Relaxed structures: Ti3CrC4

One point defect at a time was put into Ti3CrC4: C vacancy (next to 6 Ti); C vacancy (next to 3 Cr and 3 Ti); Ti vacancy (site 2 of 2). The perfect cell has 32 atoms. Its lattice was held, and the atoms relaxed.

Ti3CrC4 (R-3m), spin-polarized, relaxed in r2SCAN:
{"group": "R-3m", "cell": {"a": 3.036, "c": 29.39}, "sites": [["C", "6c", 0, 0, 0.1239], ["C", "6c", 0, 0, 0.3719], ["Cr", "3a", 0, 0, 0], ["Ti", "3b", 0, 0, 0.5], ["Ti", "6c", 0, 0, 0.2519]]}

A neutral C vacancy (next to 6 Ti) in Ti3CrC4 (R-3m), 32-atom cell, spin-polarized, relaxed in r2SCAN:
{"group": "R3m", "cell": {"a": 6.072, "c": 29.39}, "sites": [["C", "3a", 0, 0, 0.127], ["C", "3a", 0, 0, 0.6246], ["C", "3a", 0, 0, 0.8719], ["C", "9b", 0.0001, 0.5, 0.3761], ["C", "9b", 0.0011, 0.5006, 0.8717], ["C", "9b", 0.0024, 0.5012, 0.1274], ["C", "9b", 0.1677, 0.3355, 0.9578], ["Cr", "3a", 0, 0, 0.4991], ["Cr", "9b", 0.0051, 0.5026, 0.501], ["Ti", "3a", 0, 0, 0.0007], ["Ti", "3a", 0, 0, 0.2483], ["Ti", "3a", 0, 0, 0.751], ["Ti", "9b", 0.0117, 0.5058, 0.7543], ["Ti", "9b", 0.1676, 0.3352, 0.5806], ["Ti", "9b", 0.1717, 0.3433, 0.3314]]}

A neutral C vacancy (next to 6 Ti) in Ti3CrC4 (R-3m), 32-atom cell, spin-polarized, relaxed in PBEsol:
{"group": "R3m", "cell": {"a": 5.974, "c": 29.226}, "sites": [["C", "3a", 0, 0, 0.1294], ["C", "3a", 0, 0, 0.6245], ["C", "3a", 0, 0, 0.8734], ["C", "9b", 0.0001, 0.5, 0.8704], ["C", "9b", 0.1672, 0.3344, 0.7095], ["C", "9b", 0.168, 0.3359, 0.9574], ["C", "9b", 0.168, 0.336, 0.461], ["Cr", "3a", 0, 0, 0.501], ["Cr", "9b", 0.0272, 0.5136, 0.5], ["Ti", "3a", 0, 0, 0.0012], ["Ti", "3a", 0, 0, 0.2463], ["Ti", "3a", 0, 0, 0.7504], ["Ti", "9b", 0.0101, 0.5051, 0.7553], ["Ti", "9b", 0.1674, 0.3348, 0.5806], ["Ti", "9b", 0.1705, 0.3409, 0.3316]]}

A neutral C vacancy (next to 3 Cr and 3 Ti) in Ti3CrC4 (R-3m), 32-atom cell, spin-polarized, relaxed in r2SCAN:
{"group": "R3m", "cell": {"a": 6.072, "c": 29.39}, "sites": [["C", "3a", 0, 0, 0.1238], ["C", "3a", 0, 0, 0.3719], ["C", "3a", 0, 0, 0.8769], ["C", "9b", 0.0005, 0.5002, 0.6278], ["C", "9b", 0.0057, 0.5029, 0.3706], ["C", "9b", 0.1667, 0.3334, 0.4573], ["C", "9b", 0.1678, 0.3355, 0.21], ["Cr", "3a", 0, 0, 0.9981], ["Cr", "9b", 0.0152, 0.5076, 0.0027], ["Ti", "3a", 0, 0, 0.2526], ["Ti", "3a", 0, 0, 0.5007], ["Ti", "3a", 0, 0, 0.7473], ["Ti", "9b", 0.002, 0.501, 0.7489], ["Ti", "9b", 0.1673, 0.3347, 0.8326], ["Ti", "9b", 0.1717, 0.3434, 0.5835]]}

A neutral C vacancy (next to 3 Cr and 3 Ti) in Ti3CrC4 (R-3m), 32-atom cell, spin-polarized, relaxed in PBEsol:
{"group": "R3m", "cell": {"a": 5.974, "c": 29.226}, "sites": [["C", "3a", 0, 0, 0.1237], ["C", "3a", 0, 0, 0.373], ["C", "3a", 0, 0, 0.8775], ["C", "9b", 0.0059, 0.503, 0.3698], ["C", "9b", 0.1671, 0.3343, 0.4573], ["C", "9b", 0.1679, 0.3358, 0.21], ["C", "9b", 0.1682, 0.3365, 0.9614], ["Cr", "3a", 0, 0, 0.9991], ["Cr", "9b", 0.0266, 0.5133, 0.0024], ["Ti", "3a", 0, 0, 0.2526], ["Ti", "3a", 0, 0, 0.5009], ["Ti", "3a", 0, 0, 0.7462], ["Ti", "9b", 0.0015, 0.5008, 0.7483], ["Ti", "9b", 0.1674, 0.3348, 0.8324], ["Ti", "9b", 0.1713, 0.3427, 0.5844]]}

A neutral Ti vacancy (site 2 of 2) in Ti3CrC4 (R-3m), 32-atom cell, spin-polarized, relaxed in r2SCAN:
{"group": "R-3m", "cell": {"a": 6.072, "c": 29.39}, "sites": [["C", "6c", 0, 0, 0.1246], ["C", "6c", 0, 0, 0.3723], ["C", "18h", 0.0005, 0.5003, 0.6285], ["C", "18h", 0.0085, 0.5043, 0.8779], ["Cr", "3a", 0, 0, 0], ["Cr", "9e", 0, 0.5, 0], ["Ti", "6c", 0, 0, 0.252], ["Ti", "9d", 0, 0.5, 0.5], ["Ti", "18h", 0.0046, 0.5023, 0.2502]]}

A neutral Ti vacancy (site 2 of 2) in Ti3CrC4 (R-3m), 32-atom cell, spin-polarized, relaxed in PBEsol:
{"group": "R-3m", "cell": {"a": 5.974, "c": 29.226}, "sites": [["C", "6c", 0, 0, 0.1244], ["C", "6c", 0, 0, 0.3717], ["C", "18h", 0.0003, 0.5001, 0.6287], ["C", "18h", 0.0057, 0.5028, 0.8776], ["Cr", "3a", 0, 0, 0], ["Cr", "9e", 0, 0.5, 0], ["Ti", "6c", 0, 0, 0.2522], ["Ti", "9d", 0, 0.5, 0.5], ["Ti", "18h", 0.0034, 0.5017, 0.2508]]}
